Relaxed structures from a DFT study of Cu on Hf's site in HfO2 (Pca21)

They can include metastable forms and reference structures, such as a clean host or a free molecule. Learned potentials proposed many of the starting structures, and made any amorphous part.

A periodic cell (CuHf31O64, charge -1, net moment 2 μB), relaxed in DD-RSH-CAM:
96
Lattice="10.4923 0 0 5.2462 -10.0601 0 5.2462 0 -10.1175" pbc="T T T"
Hf 18.558 -6.26 -10.081
Hf 13.266 -6.212 -10.092
Hf 15.916 -3.872 -10.109
Hf 10.659 -3.846 -10.11
Cu 10.799 -8.718 -9.854
O 14.524 -9.878 -8.865
O 19.82 -9.796 -8.935
O 11.913 -0.17 -8.871
O 6.643 -0.095 -8.883
O 11.91 -5.193 -8.832
O 17.156 -5.211 -8.839
O 9.287 -4.821 -8.833
O 14.53 -4.839 -8.835
O 16.453 -7.876 -8.321
O 8.568 -7.16 -8.255
O 13.833 -7.197 -8.304
O 5.967 -2.822 -8.332
O 11.213 -2.84 -8.326
O 8.562 -2.152 -8.305
O 13.835 -2.133 -8.307
O 11.207 -7.85 -8.229
Hf 12.963 -8.879 -7.577
Hf 18.211 -8.88 -7.613
Hf 15.577 -6.2 -7.569
Hf 7.691 -3.84 -7.576
Hf 12.956 -3.83 -7.567
Hf 10.322 -1.169 -7.598
Hf 5.083 -1.119 -7.64
Hf 10.31 -6.158 -7.547
O 9.094 -9.867 -6.357
O 11.718 -0.18 -6.351
O 14.339 -9.88 -6.342
O 6.439 -5.2 -6.308
O 11.697 -5.185 -6.304
O 9.061 -4.847 -6.304
O 14.314 -4.846 -6.304
O 6.468 -0.178 -6.343
O 7.167 -7.883 -5.799
O 12.417 -7.883 -5.768
O 15.031 -7.21 -5.787
O 7.157 -2.856 -5.781
O 12.405 -2.842 -5.783
O 4.544 -2.168 -5.804
O 9.793 -2.181 -5.812
O 9.79 -7.193 -5.749
Hf 10.669 -8.885 -5.054
Hf 15.923 -8.898 -5.071
Hf 8.055 -1.183 -5.059
Hf 13.304 -1.169 -5.067
Hf 8.032 -6.219 -5.024
Hf 13.301 -6.207 -5.023
Hf 5.409 -3.846 -5.033
Hf 10.665 -3.838 -5.016
O 9.286 -9.895 -3.81
O 14.543 -9.886 -3.836
O 6.677 -5.206 -3.776
O 11.924 -5.213 -3.782
O 9.303 -4.876 -3.782
O 14.554 -4.878 -3.763
O 6.666 -0.194 -3.806
O 11.911 -0.172 -3.826
O 5.958 -7.888 -3.274
O 11.188 -7.892 -3.261
O 5.96 -2.852 -3.251
O 3.336 -2.2 -3.278
O 8.599 -2.223 -3.313
O 8.555 -7.221 -3.219
O 13.831 -7.221 -3.229
O 11.214 -2.862 -3.237
Hf 7.639 -8.914 -2.474
Hf 12.946 -8.913 -2.523
Hf 5.082 -6.269 -2.453
Hf 10.313 -6.227 -2.51
Hf 7.708 -3.855 -2.516
Hf 12.951 -3.871 -2.501
Hf 5.064 -1.178 -2.529
Hf 10.323 -1.15 -2.488
O 14.193 -10.038 -1.392
O 9.073 -9.877 -1.268
O 11.691 -5.233 -1.259
O 9.063 -4.867 -1.253
O 1.263 -0.267 -1.306
O 6.396 -0.175 -1.272
O 6.451 -5.215 -1.242
O 3.831 -4.907 -1.238
O 7.109 -7.91 -0.652
O 12.392 -7.897 -0.726
O 9.753 -7.217 -0.717
O 1.928 -2.893 -0.706
O 7.145 -2.843 -0.74
O 4.505 -2.192 -0.745
O 9.778 -2.22 -0.729
O 4.56 -7.284 -0.636
Hf 10.649 -8.891 0
Hf 2.748 -1.153 -0.018
Hf 8.052 -1.157 -0.015

A periodic cell (CuHf31O64, charge -2, net moment 1 μB), relaxed in DD-RSH-CAM:
96
Lattice="10.4923 0 0 5.2462 -10.0601 0 5.2462 0 -10.1175" pbc="T T T"
Hf 13.259 -6.232 -10.11
Hf 18.563 -6.244 -10.098
Hf 15.915 -3.872 -10.103
Hf 10.651 -3.845 -10.109
Cu 10.71 -8.711 -9.938
O 14.517 -9.886 -8.871
O 19.744 -9.835 -8.909
O 11.886 -0.187 -8.879
O 6.645 -0.134 -8.867
O 11.903 -5.21 -8.842
O 17.146 -5.215 -8.838
O 9.276 -4.823 -8.845
O 14.528 -4.847 -8.839
O 16.452 -7.889 -8.317
O 8.573 -7.168 -8.268
O 13.836 -7.21 -8.319
O 11.211 -2.853 -8.32
O 5.96 -2.833 -8.322
O 8.571 -2.166 -8.297
O 13.836 -2.161 -8.311
O 11.227 -7.853 -8.004
Hf 5.085 -1.102 -7.654
Hf 12.93 -8.88 -7.576
Hf 18.215 -8.894 -7.632
Hf 15.577 -6.207 -7.58
Hf 7.692 -3.848 -7.581
Hf 12.956 -3.846 -7.578
Hf 10.316 -1.171 -7.606
Hf 10.313 -6.181 -7.533
O 9.103 -9.858 -6.351
O 11.728 -0.185 -6.367
O 14.349 -9.885 -6.346
O 6.438 -5.201 -6.312
O 11.706 -5.197 -6.298
O 9.061 -4.84 -6.299
O 14.32 -4.846 -6.314
O 6.473 -0.196 -6.327
O 7.177 -7.884 -5.805
O 15.041 -7.201 -5.791
O 7.162 -2.859 -5.779
O 12.409 -2.848 -5.784
O 4.545 -2.166 -5.804
O 9.797 -2.177 -5.804
O 12.472 -7.935 -5.658
O 9.798 -7.165 -5.697
Hf 10.681 -8.876 -5.061
Hf 15.928 -8.898 -5.085
Hf 8.053 -1.177 -5.061
Hf 13.31 -1.164 -5.072
Hf 8.028 -6.218 -5.023
Hf 13.307 -6.208 -5.021
Hf 5.411 -3.842 -5.04
Hf 10.664 -3.841 -5.022
O 11.909 -0.157 -3.855
O 9.292 -9.892 -3.812
O 14.544 -9.878 -3.839
O 6.683 -5.193 -3.779
O 11.925 -5.209 -3.78
O 9.303 -4.865 -3.778
O 14.552 -4.873 -3.774
O 6.666 -0.196 -3.797
O 5.954 -7.881 -3.289
O 5.955 -2.846 -3.252
O 3.335 -2.19 -3.278
O 8.599 -2.219 -3.314
O 11.178 -7.904 -3.232
O 8.558 -7.208 -3.217
O 13.822 -7.206 -3.223
O 11.21 -2.86 -3.24
Hf 7.641 -8.904 -2.476
Hf 12.948 -8.907 -2.526
Hf 5.072 -6.263 -2.453
Hf 10.314 -6.223 -2.513
Hf 12.95 -3.854 -2.5
Hf 7.705 -3.848 -2.517
Hf 5.069 -1.166 -2.526
Hf 10.327 -1.148 -2.493
O 14.203 -10.037 -1.396
O 1.335 -0.343 -1.363
O 9.094 -9.853 -1.268
O 11.694 -5.231 -1.261
O 3.829 -4.856 -1.252
O 9.059 -4.867 -1.257
O 6.407 -0.172 -1.271
O 6.444 -5.2 -1.25
O 7.12 -7.887 -0.711
O 12.397 -7.905 -0.718
O 4.511 -7.215 -0.694
O 9.774 -7.197 -0.711
O 1.934 -2.911 -0.683
O 7.145 -2.843 -0.738
O 4.511 -2.177 -0.739
O 9.784 -2.216 -0.729
Hf 10.645 -8.892 -0.004
Hf 8.049 -1.153 -0.01
Hf 2.744 -1.141 -0.015

A periodic cell (CuHf31O64, charge +5), relaxed in DD-RSH-CAM:
96
Lattice="10.4923 0 0 5.2462 -10.0601 0 5.2462 0 -10.1175" pbc="T T T"
Cu 10.532 -9.979 -10.106
Hf 15.941 -8.873 -10.093
Hf 10.649 -3.905 -10.088
Hf 15.93 -3.793 -10.095
Hf 8.117 -1.199 -10.083
Hf 18.36 -6.158 -9.961
Hf 13.433 -6.012 -10.011
Hf 13.211 -1.244 -10.047
O 6.611 -0.039 -8.886
O 19.816 -9.972 -8.835
O 14.599 -9.887 -8.827
O 11.806 -5.335 -8.788
O 17.095 -5.154 -8.782
O 9.181 -4.764 -8.807
O 14.514 -4.816 -8.796
O 11.939 -0.138 -8.819
O 16.543 -7.767 -8.388
O 8.798 -7.255 -8.385
O 13.774 -7.247 -8.345
O 11.187 -2.887 -8.333
O 5.964 -2.791 -8.314
O 13.79 -2.193 -8.254
O 8.563 -2.085 -8.245
Hf 18.214 -8.841 -7.556
Hf 13.109 -8.97 -7.512
Hf 15.555 -6.202 -7.491
Hf 7.654 -3.764 -7.539
Hf 12.904 -3.841 -7.493
Hf 5.06 -1.21 -7.478
Hf 10.38 -1.204 -7.529
Hf 10.195 -5.995 -7.436
O 9.091 -9.858 -6.319
O 14.366 -9.883 -6.278
O 6.418 -5.182 -6.287
O 14.272 -4.878 -6.281
O 9.033 -4.814 -6.277
O 6.5 -0.158 -6.337
O 11.718 -0.144 -6.304
O 11.647 -5.147 -6.236
O 12.293 -7.793 -6.009
O 7.119 -7.841 -5.822
O 9.726 -7.202 -5.81
O 14.969 -7.243 -5.782
O 7.121 -2.82 -5.757
O 12.367 -2.817 -5.776
O 4.507 -2.169 -5.748
O 9.781 -2.165 -5.741
Hf 10.672 -8.869 -5.069
Hf 13.275 -1.178 -5.051
Hf 15.916 -8.88 -5.018
Hf 8.021 -6.223 -5.003
Hf 13.227 -6.216 -5.027
Hf 5.402 -3.825 -5.028
Hf 8.035 -1.185 -5.014
Hf 10.656 -3.809 -4.948
O 9.274 -9.869 -3.799
O 14.52 -9.879 -3.758
O 6.651 -5.191 -3.784
O 9.279 -4.877 -3.755
O 14.516 -4.812 -3.779
O 6.645 -0.17 -3.793
O 11.899 -0.203 -3.787
O 11.925 -5.202 -3.728
O 6.046 -7.874 -3.253
O 11.28 -7.841 -3.325
O 13.91 -7.234 -3.254
O 8.604 -7.241 -3.243
O 5.981 -2.865 -3.216
O 11.242 -2.869 -3.182
O 3.34 -2.169 -3.233
O 8.613 -2.196 -3.239
Hf 5.141 -6.146 -2.697
Hf 7.779 -8.973 -2.637
Hf 10.321 -1.186 -2.555
Hf 12.949 -8.882 -2.517
Hf 10.345 -6.204 -2.505
Hf 12.971 -3.859 -2.472
Hf 7.726 -3.849 -2.511
Hf 5.088 -1.192 -2.52
O 1.267 -0.185 -1.258
O 9.073 -9.86 -1.244
O 14.387 -9.907 -1.191
O 6.5 -5.338 -1.231
O 11.695 -5.21 -1.2
O 3.883 -5.119 -1.204
O 9.151 -4.769 -1.232
O 6.475 -0.19 -1.241
O 12.448 -7.845 -0.753
O 4.833 -7.324 -0.739
O 9.659 -7.234 -0.737
O 7.164 -2.951 -0.679
O 1.963 -2.882 -0.666
O 4.531 -2.235 -0.734
O 9.815 -2.102 -0.675
O 6.887 -7.764 -0.56
O 5.759 -7.662 -0.008

A periodic cell (CuHf31O64, charge +1), relaxed in DD-RSH-CAM:
96
Lattice="10.4923 0 0 5.2462 -10.0601 0 5.2462 0 -10.1175" pbc="T T T"
Hf 15.877 -8.865 -10.106
Hf 13.319 -6.065 -10.06
Hf 10.651 -3.849 -10.083
Hf 15.876 -3.794 -10.077
Hf 8.044 -1.191 -10.114
Hf 13.271 -1.132 -10.09
Hf 18.354 -6.148 -9.998
Cu 11.078 -9.069 -9.81
O 14.516 -9.864 -8.863
O 19.714 -9.928 -8.827
O 11.877 -5.215 -8.824
O 17.109 -5.156 -8.793
O 9.246 -4.827 -8.837
O 14.517 -4.834 -8.821
O 6.648 -0.207 -8.809
O 11.859 -0.162 -8.848
O 16.492 -7.81 -8.389
O 8.632 -7.219 -8.402
O 11.239 -7.956 -8.314
O 13.829 -7.202 -8.344
O 11.186 -2.853 -8.315
O 5.955 -2.818 -8.294
O 13.805 -2.216 -8.291
O 8.57 -2.146 -8.316
Hf 18.231 -8.905 -7.627
Hf 10.302 -6.217 -7.58
Hf 5.006 -1.159 -7.571
Hf 10.32 -1.168 -7.577
Hf 12.975 -8.86 -7.524
Hf 15.555 -6.207 -7.539
Hf 7.695 -3.806 -7.532
Hf 12.91 -3.846 -7.525
O 9.062 -9.881 -6.295
O 14.339 -9.894 -6.33
O 6.424 -5.193 -6.299
O 11.665 -5.218 -6.284
O 9.054 -4.88 -6.32
O 14.292 -4.864 -6.29
O 6.452 -0.174 -6.321
O 11.714 -0.197 -6.316
O 7.146 -7.866 -5.871
O 12.402 -7.878 -5.77
O 9.762 -7.237 -5.834
O 14.992 -7.233 -5.811
O 12.376 -2.861 -5.759
O 7.144 -2.844 -5.761
O 4.497 -2.178 -5.774
O 9.76 -2.204 -5.811
Hf 10.65 -8.892 -5.051
Hf 15.916 -8.892 -5.083
Hf 8.026 -6.231 -5.062
Hf 13.272 -6.208 -5.005
Hf 5.4 -3.829 -5.046
Hf 10.639 -3.844 -5.006
Hf 8.043 -1.165 -5.043
Hf 13.267 -1.193 -5.036
O 9.266 -9.889 -3.789
O 14.538 -9.87 -3.828
O 6.661 -5.2 -3.784
O 9.275 -4.871 -3.779
O 14.544 -4.84 -3.769
O 6.643 -0.192 -3.791
O 11.891 -0.201 -3.75
O 11.918 -5.213 -3.747
O 6.03 -7.843 -3.397
O 11.204 -7.856 -3.281
O 8.603 -7.242 -3.308
O 5.956 -2.839 -3.259
O 8.608 -2.186 -3.284
O 13.907 -7.226 -3.216
O 11.204 -2.86 -3.205
O 3.32 -2.197 -3.244
Hf 7.699 -8.913 -2.596
Hf 5.169 -6.182 -2.614
Hf 12.935 -8.895 -2.535
Hf 10.301 -6.208 -2.522
Hf 12.928 -3.866 -2.483
Hf 7.689 -3.809 -2.51
Hf 5.063 -1.175 -2.52
Hf 10.274 -1.127 -2.461
O 14.151 -10.013 -1.375
O 9.008 -9.881 -1.266
O 6.432 -5.15 -1.26
O 6.352 -0.13 -1.253
O 11.631 -5.196 -1.211
O 3.825 -5.14 -1.226
O 9.064 -4.803 -1.242
O 1.178 -0.074 -1.148
O 7.033 -7.624 -0.941
O 5.604 -7.624 -0.783
O 9.663 -7.231 -0.762
O 4.48 -2.234 -0.761
O 12.454 -7.844 -0.747
O 1.915 -2.875 -0.701
O 7.129 -2.821 -0.729
O 9.774 -2.159 -0.701

A periodic cell (CuHf31O64, charge +3, net moment 2 μB), relaxed in DD-RSH-CAM:
96
Lattice="10.4923 0 0 5.2462 -10.0601 0 5.2462 0 -10.1175" pbc="T T T"
Hf 15.919 -8.861 -10.097
Hf 13.346 -6.071 -10.054
Hf 10.66 -3.884 -10.102
Hf 15.94 -3.817 -10.076
Hf 8.1 -1.192 -10.087
Hf 13.214 -1.196 -10.054
Hf 18.475 -6.177 -10.015
O 14.589 -9.894 -8.824
O 19.762 -9.931 -8.802
O 11.828 -5.3 -8.786
O 17.137 -5.19 -8.818
O 9.221 -4.773 -8.812
O 14.509 -4.848 -8.811
O 11.912 -0.152 -8.825
O 6.644 -0.081 -8.842
O 16.499 -7.816 -8.344
O 13.745 -7.255 -8.348
O 8.756 -7.235 -8.335
O 11.196 -2.881 -8.319
O 5.949 -2.835 -8.27
O 13.797 -2.189 -8.253
O 8.564 -2.115 -8.246
Hf 18.217 -8.865 -7.569
Hf 13.093 -8.983 -7.521
Hf 15.548 -6.208 -7.526
Hf 10.213 -6.011 -7.452
Hf 7.658 -3.792 -7.545
Hf 12.919 -3.849 -7.512
Hf 5.051 -1.193 -7.503
Hf 10.37 -1.208 -7.539
O 9.092 -9.859 -6.295
O 14.356 -9.903 -6.288
O 6.416 -5.2 -6.3
O 14.28 -4.876 -6.285
O 9.046 -4.829 -6.289
O 6.489 -0.174 -6.314
O 11.722 -0.16 -6.314
O 11.658 -5.151 -6.244
O 12.293 -7.803 -5.995
O 7.138 -7.856 -5.814
O 14.963 -7.255 -5.81
O 9.743 -7.2 -5.793
O 12.384 -2.824 -5.761
O 7.149 -2.853 -5.74
O 4.524 -2.171 -5.748
O 9.787 -2.17 -5.735
Hf 10.666 -8.873 -5.047
Hf 15.925 -8.879 -5.041
Hf 8.02 -6.232 -4.998
Hf 13.244 -6.216 -5.026
Hf 5.4 -3.843 -5.025
Hf 8.033 -1.193 -5.004
Hf 13.292 -1.175 -5.034
Hf 10.669 -3.815 -4.947
O 9.273 -9.863 -3.771
O 14.533 -9.873 -3.787
O 6.65 -5.202 -3.78
O 9.279 -4.867 -3.759
O 14.532 -4.839 -3.777
O 6.658 -0.159 -3.779
O 11.9 -0.188 -3.799
O 11.928 -5.196 -3.738
O 6.019 -7.868 -3.29
O 11.257 -7.834 -3.31
O 13.885 -7.223 -3.265
O 8.586 -7.219 -3.222
O 11.224 -2.867 -3.17
O 5.977 -2.846 -3.229
O 3.34 -2.173 -3.227
O 8.609 -2.183 -3.211
Hf 7.719 -8.944 -2.564
Hf 5.141 -6.172 -2.605
Hf 10.332 -1.168 -2.562
Hf 12.965 -8.873 -2.503
Hf 10.338 -6.197 -2.497
Hf 7.705 -3.853 -2.506
Hf 12.983 -3.87 -2.464
Hf 5.084 -1.172 -2.509
O 14.301 -9.934 -1.266
O 6.503 -5.213 -1.252
O 1.309 -0.254 -1.315
O 9.083 -9.857 -1.232
O 11.7 -5.215 -1.212
O 3.854 -4.986 -1.231
O 9.138 -4.751 -1.222
O 6.447 -0.161 -1.241
O 6.994 -7.798 -0.663
O 12.433 -7.845 -0.729
O 4.751 -7.238 -0.75
O 9.678 -7.215 -0.733
O 7.182 -2.883 -0.686
O 4.543 -2.204 -0.72
O 1.965 -2.895 -0.645
O 9.903 -1.993 -0.559
O 5.731 -7.94 -0.073
Cu 5.287 -9.837 -0.037

A periodic cell (CuHf31O64, charge +3, net moment 2 μB), relaxed in HSE06:
96
Lattice="10.4923 0 0 5.2462 -10.0601 0 5.2462 0 -10.1175" pbc="T T T"
Hf 15.919 -8.865 -10.104
Hf 13.355 -6.058 -10.06
Hf 10.659 -3.889 -10.109
Hf 15.939 -3.82 -10.084
Hf 8.093 -1.18 -10.09
Hf 13.214 -1.194 -10.066
Hf 18.461 -6.176 -10.015
O 14.584 -9.887 -8.832
O 19.737 -9.917 -8.796
O 11.819 -5.317 -8.792
O 17.123 -5.198 -8.816
O 9.208 -4.765 -8.816
O 14.502 -4.835 -8.812
O 11.896 -0.168 -8.833
O 6.65 -0.088 -8.822
O 16.5 -7.824 -8.336
O 8.761 -7.229 -8.331
O 13.745 -7.242 -8.338
O 11.185 -2.896 -8.31
O 5.941 -2.839 -8.265
O 13.791 -2.181 -8.243
O 8.559 -2.103 -8.233
Hf 18.218 -8.873 -7.585
Hf 7.657 -3.79 -7.551
Hf 10.371 -1.203 -7.55
Hf 13.096 -8.981 -7.528
Hf 15.547 -6.209 -7.531
Hf 10.216 -6.007 -7.458
Hf 12.919 -3.849 -7.522
Hf 5.052 -1.18 -7.517
O 14.369 -9.891 -6.296
O 9.105 -9.844 -6.293
O 6.428 -5.209 -6.304
O 14.291 -4.864 -6.287
O 9.057 -4.812 -6.291
O 6.497 -0.179 -6.309
O 11.737 -0.169 -6.323
O 11.669 -5.159 -6.244
O 12.298 -7.807 -5.99
O 7.149 -7.866 -5.801
O 9.753 -7.186 -5.784
O 14.973 -7.239 -5.793
O 12.397 -2.836 -5.751
O 7.16 -2.863 -5.728
O 4.537 -2.154 -5.74
O 9.802 -2.154 -5.724
Hf 10.668 -8.875 -5.052
Hf 15.927 -8.883 -5.049
Hf 8.02 -6.225 -5.008
Hf 13.243 -6.212 -5.031
Hf 5.402 -3.842 -5.038
Hf 10.669 -3.813 -4.953
Hf 8.036 -1.185 -5.015
Hf 13.292 -1.171 -5.044
O 9.263 -9.854 -3.774
O 14.522 -9.859 -3.795
O 6.642 -5.207 -3.788
O 9.271 -4.858 -3.763
O 14.521 -4.823 -3.781
O 6.647 -0.17 -3.78
O 11.887 -0.196 -3.809
O 11.92 -5.204 -3.738
O 6.005 -7.884 -3.267
O 11.244 -7.845 -3.298
O 8.573 -7.208 -3.212
O 13.875 -7.21 -3.25
O 5.963 -2.859 -3.217
O 11.213 -2.878 -3.155
O 3.326 -2.162 -3.218
O 8.598 -2.175 -3.215
Hf 7.718 -8.953 -2.573
Hf 5.14 -6.164 -2.624
Hf 10.324 -1.161 -2.564
Hf 12.961 -8.879 -2.516
Hf 10.334 -6.193 -2.506
Hf 7.706 -3.852 -2.516
Hf 12.978 -3.868 -2.467
Hf 5.08 -1.171 -2.516
O 14.287 -9.946 -1.281
O 6.509 -5.231 -1.258
O 1.331 -0.282 -1.32
O 9.091 -9.839 -1.233
O 11.706 -5.229 -1.212
O 3.864 -4.997 -1.233
O 9.145 -4.743 -1.229
O 6.446 -0.173 -1.244
O 12.451 -7.862 -0.717
O 4.78 -7.219 -0.722
O 9.685 -7.203 -0.723
O 7.183 -2.898 -0.676
O 4.544 -2.199 -0.713
O 7.01 -7.809 -0.643
O 1.979 -2.914 -0.626
O 9.89 -2.016 -0.577
Cu 5.284 -9.869 -0.036
O 5.746 -7.915 -0.045

A periodic cell (CuHf31O64, charge -3), relaxed in HSE06:
96
Lattice="10.4923 0 0 5.2462 -10.0601 0 5.2462 0 -10.1175" pbc="T T T"
Hf 15.916 -3.875 -10.102
Hf 13.304 -1.149 -10.115
Cu 10.658 -8.619 -9.924
O 14.503 -9.876 -8.875
O 9.266 -4.832 -8.86
O 11.849 -0.218 -8.88
O 19.678 -9.899 -8.844
O 11.883 -5.244 -8.847
O 17.13 -5.238 -8.844
O 14.516 -4.849 -8.846
O 6.688 -0.282 -8.776
O 16.435 -7.914 -8.296
O 8.553 -7.169 -8.269
O 13.811 -7.22 -8.322
O 5.935 -2.881 -8.288
O 11.201 -2.877 -8.298
O 8.591 -2.202 -8.298
O 13.83 -2.208 -8.304
O 11.19 -7.912 -7.935
Hf 12.902 -8.912 -7.593
Hf 18.216 -8.917 -7.643
Hf 10.305 -6.208 -7.553
Hf 15.565 -6.216 -7.601
Hf 7.685 -3.864 -7.593
Hf 12.945 -3.871 -7.588
Hf 10.304 -1.177 -7.619
Hf 5.08 -1.115 -7.645
O 11.736 -0.208 -6.369
O 14.348 -9.885 -6.349
O 9.107 -9.846 -6.322
O 6.445 -5.226 -6.319
O 11.71 -5.223 -6.301
O 9.071 -4.835 -6.31
O 14.331 -4.842 -6.324
O 6.466 -0.219 -6.283
O 7.191 -7.898 -5.801
O 15.046 -7.197 -5.797
O 7.177 -2.868 -5.772
O 12.425 -2.867 -5.764
O 4.549 -2.165 -5.784
O 9.808 -2.17 -5.789
O 9.809 -7.153 -5.688
O 12.486 -7.948 -5.648
Hf 10.684 -8.875 -5.059
Hf 15.933 -8.899 -5.102
Hf 5.421 -3.848 -5.054
Hf 8.056 -1.171 -5.055
Hf 13.309 -1.162 -5.066
Hf 8.033 -6.219 -5.035
Hf 13.304 -6.21 -5.039
Hf 10.666 -3.845 -5.035
O 11.894 -0.168 -3.857
O 9.294 -9.883 -3.806
O 14.547 -9.857 -3.834
O 6.689 -5.181 -3.795
O 11.912 -5.217 -3.785
O 9.297 -4.842 -3.785
O 14.539 -4.847 -3.792
O 6.675 -0.195 -3.777
O 5.956 -7.861 -3.328
O 5.944 -2.841 -3.251
O 3.323 -2.169 -3.254
O 8.589 -2.196 -3.293
O 11.179 -7.904 -3.214
O 8.578 -7.203 -3.244
O 13.811 -7.192 -3.249
O 11.192 -2.855 -3.232
Hf 7.638 -8.888 -2.484
Hf 12.961 -8.894 -2.514
Hf 5.069 -6.241 -2.479
Hf 10.315 -6.214 -2.523
Hf 7.704 -3.839 -2.522
Hf 12.938 -3.844 -2.512
Hf 5.074 -1.15 -2.523
Hf 10.332 -1.123 -2.477
O 14.207 -10.026 -1.381
O 1.361 -0.35 -1.365
O 9.111 -9.821 -1.271
O 6.448 -5.179 -1.266
O 11.716 -5.236 -1.268
O 3.841 -4.766 -1.267
O 9.073 -4.843 -1.267
O 6.419 -0.177 -1.264
O 7.21 -7.816 -0.82
O 4.475 -7.122 -0.783
O 12.412 -7.914 -0.695
O 9.824 -7.161 -0.692
O 1.934 -2.909 -0.668
O 7.152 -2.846 -0.724
O 9.796 -2.207 -0.71
O 4.533 -2.143 -0.716
Hf 10.645 -8.888 -0.011
Hf 8.014 -6.225 -0.013
Hf 13.331 -6.222 -0.009
Hf 5.399 -3.842 -0.004
Hf 2.745 -1.128 -0.016

A periodic cell (CuHf31O64, charge +5, net moment 2 μB), relaxed in DD-RSH-CAM:
96
Lattice="10.4923 0 0 5.2462 -10.0601 0 5.2462 0 -10.1175" pbc="T T T"
Cu 10.528 -9.943 -10.102
Hf 15.921 -8.867 -10.078
Hf 10.655 -3.88 -10.094
Hf 15.927 -3.818 -10.101
Hf 8.096 -1.208 -10.079
Hf 18.402 -6.167 -9.988
Hf 13.401 -6.045 -10.035
Hf 13.229 -1.25 -10.022
O 6.61 -0.061 -8.872
O 19.816 -9.96 -8.813
O 14.587 -9.886 -8.827
O 11.821 -5.303 -8.792
O 17.114 -5.187 -8.792
O 9.198 -4.772 -8.824
O 14.519 -4.828 -8.81
O 11.936 -0.141 -8.817
O 16.517 -7.795 -8.361
O 8.782 -7.248 -8.367
O 13.776 -7.237 -8.324
O 11.193 -2.866 -8.334
O 5.959 -2.809 -8.31
O 13.809 -2.187 -8.245
O 8.563 -2.097 -8.238
Hf 18.214 -8.845 -7.556
Hf 13.103 -8.962 -7.521
Hf 15.562 -6.195 -7.513
Hf 10.202 -6.002 -7.459
Hf 7.652 -3.779 -7.549
Hf 12.905 -3.834 -7.532
Hf 5.073 -1.208 -7.474
Hf 10.375 -1.195 -7.536
O 9.094 -9.851 -6.31
O 14.368 -9.873 -6.285
O 6.42 -5.185 -6.285
O 9.055 -4.808 -6.295
O 14.282 -4.846 -6.31
O 6.504 -0.15 -6.325
O 11.727 -0.154 -6.305
O 11.668 -5.151 -6.25
O 12.279 -7.784 -6.017
O 7.115 -7.837 -5.816
O 9.738 -7.196 -5.802
O 14.944 -7.23 -5.754
O 7.125 -2.819 -5.764
O 12.379 -2.819 -5.778
O 4.518 -2.153 -5.73
O 9.786 -2.151 -5.727
Hf 10.659 -8.872 -5.056
Hf 13.215 -6.157 -5.128
Hf 15.922 -8.878 -5.042
Hf 8.039 -6.215 -5.015
Hf 5.408 -3.819 -5.023
Hf 10.667 -3.799 -4.955
Hf 8.03 -1.178 -5.032
Hf 13.27 -1.165 -5.044
O 9.243 -9.854 -3.781
O 6.694 -5.17 -3.784
O 9.304 -4.873 -3.764
O 14.532 -4.866 -3.797
O 6.599 -0.221 -3.787
O 11.871 -0.178 -3.776
O 14.473 -9.814 -3.747
O 11.963 -5.238 -3.733
O 11.305 -7.861 -3.301
O 5.959 -7.836 -3.271
O 13.909 -7.263 -3.204
O 8.579 -7.238 -3.236
O 5.955 -2.883 -3.197
O 11.229 -2.878 -3.183
O 3.324 -2.184 -3.24
O 8.593 -2.163 -3.248
Hf 7.729 -8.951 -2.575
Hf 5.232 -6.068 -2.635
Hf 12.877 -9.021 -2.461
Hf 10.337 -6.214 -2.503
Hf 12.976 -3.875 -2.463
Hf 7.738 -3.826 -2.495
Hf 5.042 -1.203 -2.523
Hf 10.309 -1.194 -2.548
O 1.245 -0.234 -1.26
O 9.051 -9.871 -1.24
O 14.358 -9.948 -1.185
O 6.507 -5.235 -1.242
O 11.698 -5.229 -1.215
O 3.863 -5.074 -1.236
O 9.141 -4.794 -1.243
O 6.449 -0.197 -1.236
O 12.462 -7.859 -0.751
O 4.876 -7.291 -0.741
O 9.693 -7.234 -0.733
O 1.963 -2.901 -0.66
O 7.169 -2.911 -0.673
O 4.519 -2.225 -0.73
O 9.804 -2.15 -0.691
O 7.03 -7.764 -0.627
O 5.828 -7.72 -0.013
